Relaxed structures: CsPbCl3

In CsPbCl3, every Pb atom was replaced by Ge or Hg. Each began in the structure of CsPbCl3, and the atoms and the lattice relaxed within its symmetry.

CsGeCl3 (Pm-3m), unstable to distortion according to a learned potential, relaxed in PBE (VASP):
{"group": "Pm-3m", "cell": {"a": 5.339}, "sites": [["Cl", "3c", 0, 0.5, 0.5], ["Cs", "1a", 0, 0, 0], ["Ge", "1b", 0.5, 0.5, 0.5]]}

CsHgCl3 (Pm-3m), held on the lattice of CsPbCl3, relaxed in PBE (VASP):
{"group": "Pm-3m", "cell": {"a": 5.736}, "sites": [["Cl", "3c", 0, 0.5, 0.5], ["Cs", "1a", 0, 0, 0], ["Hg", "1b", 0.5, 0.5, 0.5]]}
